Ga2MnGeTe5 (P3m1)

This crystal was built from Sc2MnGeTe5 (P3m1; itself made from Ge2Sb2Te5 by substitution) by replacing Sc by Ga.

How was it computed?
The geometry is from rev-vdW-DF2 (VASP, 500 eV cutoff) under symmetry constraints. Single-point runs followed with the hybrid HSE03 (VASP).

Computing times, on virtual CPUs of a shared server
Method | k-points | One run
rev-vdW-DF2 (VASP) | 9×9×2 | 3.8 min on 16 CPUs
HSE03 (VASP) | 5×5×1 | 26 min on 8 CPUs
One run is the wall time to compute the 9-atom cell from scratch, at fixed geometry with those k-points, plus any analysis of its bands, orbitals and charges, which differs between methods.

A machine-learned potential finds that this structure, once disturbed, distorts and gains at least 48 meV per atom. The density of states is a broadened average over interpolated bands, and can be 20% or more from the value at the Fermi level itself. The formation energy's elemental references include antiferromagnetic fcc Mn. The spins were started parallel, and another order may lie lower.

Where are the atoms?
The crystal is trigonal (P3m1). Its primitive cell in extended XYZ format, in Å:
9
Lattice="2.0214 -3.5012 0 -4.0429 0 0 0 0 -16.8367" pbc="T T T"
Ga 0 0 -5.609
Ga 0 0 -11.328
Mn 0 -2.334 -15.031
Ge -2.021 -1.167 -1.835
Te 0 0 -16.509
Te 0 -2.334 -3.411
Te -2.021 -1.167 -13.532
Te -2.021 -1.167 -6.985
Te 0 -2.334 -9.944

What does the calculation predict?
Method | Formation energy (eV/atom) | Spin moment per atom (μB) | Volume per atom (Å³) | Density of states at E_F (states/eV per atom)
rev-vdW-DF2 | −0.142 | 0.39 | 26.48 | 0.48
HSE03 | n/a | 0.45 | n/a | n/a

It has no band gap in rev-vdW-DF2, and the states at the Fermi level are mainly Te p and Mn d.